Crystal record: Sc3AsS3 (P21/m)

Sc3AsS3 was modelled from Bi3AsS3 (P21/m) by replacing Bi by Sc.

PBEsol: plane-wave DFT, gave the structure
HISS+SOC: hybrid DFT, relaxed for itself
PET-MAD-S 1.6: machine-learned potential, relaxed for itself

Computing times, on virtual CPUs of a shared AMD EPYC server
Method | k-points | One run
PBEsol | 4×8×3 | 82 s on 1 CPU
r2SCAN | 4×8×3 | 51 s on 1 CPU
HSE06 | 4×8×3 | 93 s on 6 CPUs
HISS+SOC | 4×8×3 | 5.9 min on 16 CPUs
PET-MAD-S 1.6 | n/a | under 1 s on 1 CPU
One run is the wall time to compute the 14-atom cell from scratch, at fixed geometry with those k-points, plus any analysis of its bands, orbitals and charges, which differs between methods.

The formation energy's elemental references include the S8 molecule. HISS is a doubly range-separated hybrid on PBE, with exact exchange only at middle range.

The crystal is monoclinic (P21/m). Its primitive cell in POSCAR format:
Sc3AsS3
1.0
7.1502 0 -0.4428
0 3.7696 0
-1.1501 0 10.3516
S As Sc
6 2 6
Direct
0.0349 0.75 0.1216
0.9651 0.25 0.8784
0.1533 0.75 0.6203
0.8467 0.25 0.3797
0.5274 0.75 0.1232
0.4726 0.25 0.8768
0.6581 0.75 0.636
0.3419 0.25 0.364
0.0869 0.75 0.3609
0.9131 0.25 0.6391
0.5968 0.75 0.364
0.4032 0.25 0.636
0.7312 0.75 0.9283
0.2688 0.25 0.0717

Formation energy (eV/atom): PBEsol gives −1.759, PET-MAD-S 1.6 gives −1.979
Volume per atom (Å³): PBEsol gives 19.79, HISS+SOC gives 20.45, PET-MAD-S 1.6 gives 20.66
Bulk modulus (GPa): PBEsol gives 81, PET-MAD-S 1.6 gives 79
Shear modulus (GPa): PBEsol gives 42, PET-MAD-S 1.6 gives 42
Debye temperature from elasticity (K): PBEsol gives 417, PET-MAD-S 1.6 gives 415
Highest TO phonon at Γ (cm⁻¹): PBEsol gives 375, PET-MAD-S 1.6 gives 380

It has no band gap in PBEsol.

At 0 K, PBEsol finds no imaginary vibration at the zone centre.